Ba3MgTa2Se9 (P-3m1)

Ba3MgTa2Se9 was modelled from Ba3MgTa2O9 (P-3m1) by replacing O by Se.

The geometry is from HSE06 (our DFT code, 420 eV cutoff) under symmetry constraints. Single-point runs followed with TASK (VASP). Values from r2SCAN (our DFT code) and the machine-learned potential MACE-MPA-0 follow a separate relaxation.

Computing times, on virtual CPUs of a shared AMD EPYC server
Method | k-points | One run
HSE06 (our DFT code) | 5×5×3 | 65 s on 8 CPUs
r2SCAN (our DFT code) | 5×5×3 | 1.9 min on 1 CPU
TASK (VASP) | 5×5×3 | not given
mBJ (VASP) | 5×5×3 | not given
r2SCANh (VASP) | 3×3×2 | not given
MACE-MPA-0 | n/a | under 1 s on 1 CPU
One run is the wall time to compute the 15-atom cell from scratch, at fixed geometry with those k-points, plus any analysis of its bands, orbitals and charges, which differs between methods.

A machine-learned potential finds that this structure, once disturbed, distorts and gains at least 37 meV per atom. TASK is a meta-GGA for band gaps, whose exchange depends strongly on the kinetic energy density, with LDA correlation.

Property | HSE06 | r2SCAN | MACE-MPA-0 | TASK
Band gap (eV) | 0.53 | 0.20 | n/a | 0.60
Formation energy (eV/atom) | −1.406 | −1.483 | −1.248 | n/a
Volume per atom (Å³) | 27.24 | 27.30 | 27.53 | n/a
Harmonic-mean electron mass (m_e) | 0.234 | n/a | n/a | 0.279
Harmonic-mean hole mass (m_e) | 0.45 | n/a | n/a | 0.53
Highest TO phonon at Γ (cm⁻¹) | n/a | n/a | 267 | n/a

At 0 K, PBEsol in our DFT code finds it unstable, with imaginary vibration at the zone centre (down to 68i cm⁻¹).

The crystal is trigonal (P-3m1). Its primitive cell in POSCAR format:
Ba3MgTa2Se9
1.0
7.2364 0 0
-3.6182 6.2669 0
0 0 9.011
Se Mg Ba Ta
9 1 3 2
Direct
0.5 0 0
0 0.5 0
0.5 0.5 0
0.1668 0.8332 0.6742
0.8332 0.1668 0.3258
0.1668 0.3335 0.6742
0.8332 0.6665 0.3258
0.6665 0.8332 0.6742
0.3335 0.1668 0.3258
0 0 0.5
0 0 0
0.3333 0.6667 0.3086
0.6667 0.3333 0.6914
0.3333 0.6667 0.8171
0.6667 0.3333 0.1829

Mg has 6 Se at 2.61 Å; Ta has 6 Se at 2.45 to 2.66 Å.